Orthorhombic NdCoPb4 from first principles

The starting structure is that of EuPdIn4 (Cmcm), with Eu replaced by Nd, Pd replaced by Co, and In replaced by Pb.

Method
VASP relaxed the atoms and the lattice in PBE, with PBE PAW potentials (Co, Nd_3, Pb_d), a 520 eV cutoff, Gaussian smearing of 0.1 eV and 6×4×6 k-points along the computed cell's own vectors. The spins are collinear and spin–orbit coupling is left out, so no moment has an orbital part. An atom's moment is the part within a sphere round it, so the atoms' moments needn't add up to the cell's.

Computing times, on virtual CPUs of a shared server
Method | k-points | Work | Runs | Total CPU time
PBE (VASP) | 6×4×6 | 1 cell of 12 atoms, relaxed | 7 | 12 h
A total includes any relaxation, mostly from another method's geometry, and further runs for band edges, spin states, other properties or references, whose cells and meshes can differ.

The 4f electrons of Nd are frozen in the core, as in Nd³⁺, so no computed moment includes theirs. By Hund's rules the free ion has 3.27 μB, from spin and orbit together, and a crystal's field can lower that. The PBE formation energy is against the pure elements, each relaxed by the same method, and has no fitted corrections. In a test on known compounds, such values lay typically 0.05 eV per atom from measured enthalpies, and over 0.18 in one case of ten. It doesn't show whether the crystal is stable against other compounds.

Structure
The crystal is orthorhombic (Cmcm). Its 12-atom cell in fractional coordinates:
a, b, c = 4.561, 7.205, 10.007 Å; α, β, γ = 90°, 76.83°, 90°
Co 0.7894 0.75 0.4212
Co 0.2106 0.25 0.5788
Nd 0.8708 0.25 0.2585
Nd 0.1292 0.75 0.7415
Pb 0.5 0 0
Pb 0.5 0.5 0
Pb 0.3092 0.53 0.3816
Pb 0.6908 0.47 0.6184
Pb 0.6908 0.03 0.6184
Pb 0.3092 0.97 0.3816
Pb 0.925 0.75 0.15
Pb 0.075 0.25 0.85

Spin moments in μB, without the 4f electrons of Nd, in the same order of atoms:
PBE: 0.00 0.00 0.00 0.00 0.00 0.00 0.00 0.00 0.00 0.00 0.00 0.00

Results
Property | Method and value
Net spin moment of the 12-atom cell, without the 4f electrons of Nd | PBE gives 0.00 μB
Formation energy | PBE gives −0.047 eV/atom
Volume | PBE gives 26.69 Å³ per atom

In PBE the state given has no atom with a moment of 0.1 μB or more, and no gap or one of under 0.1 eV. Its spins started with sizes of 2.5 μB on Co. The crystal was first relaxed from a start with parallel spins, and two other patterns of signs were then tried at that geometry. Both ended with much the same moments as the first. An order that wasn't tried may lie lower. The relaxation kept the symmetry of the atoms and their starting spins. Any distortions of under 0.02 Å were then averaged out.